Computed properties of AlIn2F9 (P-3m1)

AlIn2F9 was built from AlF3 (Pm-3m) by replacing 66.7% of the Al by In in an ordered pattern.

Method
VASP relaxed the cell in PBEsol, with PBE PAW potentials (F, Al, In_d), a 520 eV cutoff, Gaussian smearing of 0.02 eV. That geometry also served for the hybrid HSE06@PBE (GPAW). A copy was also relaxed with the machine-learned potential PET-MAD-S 1.6.

Computing times, on virtual CPUs of a shared server
Method | k-points | One run
PBEsol (VASP) | 6×6×4 | not given
HSE06@PBE (GPAW) | 3×3×3 | 2.5 min on 4 CPUs
PET-MAD-S 1.6 | n/a | under 1 s on 1 CPU
One run is the wall time to compute the 12-atom cell from scratch, at fixed geometry with those k-points, plus any analysis of its bands, orbitals and charges, which differs between methods.

A machine-learned potential finds that this structure, once disturbed, distorts and gains at least 11 meV per atom.

Structure
Trigonal, P-3m1 (No. 164), with a = 5.588 Å, c = 6.918 Å
F 6i (0.1541, 0.3082, 0.150), 3f (0, 1/2, 1/2)
Al 1a (0, 0, 0)
In 2d (1/3, 2/3, 0.315)

Al has 6 F at 1.82 Å; In has 6 F at 2.06 to 2.08 Å.

Properties
Property | Method and value
Band gap (eV) | PBEsol gives 4.39, HSE06@PBE gives 6.89
Formation energy (eV/atom) | PBEsol gives −2.842, PET-MAD-S 1.6 gives −3.146
Volume per atom (Å³) | PBEsol gives 15.59, PET-MAD-S 1.6 gives 15.47
Mean static permittivity | PBEsol gives 6.2
Bulk modulus (GPa) | PBEsol gives 103, PET-MAD-S 1.6 gives 108
Harmonic-mean electron mass (m_e) | PBEsol gives 0.481
Long-wavelength refractive index | PBEsol gives 1.43
Shear modulus (GPa) | PBEsol gives 43, PET-MAD-S 1.6 gives 45
Debye temperature from elasticity (K) | PBEsol gives 449, PET-MAD-S 1.6 gives 460

In PBEsol the gap is indirect; the valence edge is mainly F p; the conduction edge is mainly In s.

Stability
At 0 K, PBEsol finds it unstable, with imaginary vibration at the zone centre (down to 31i cm⁻¹).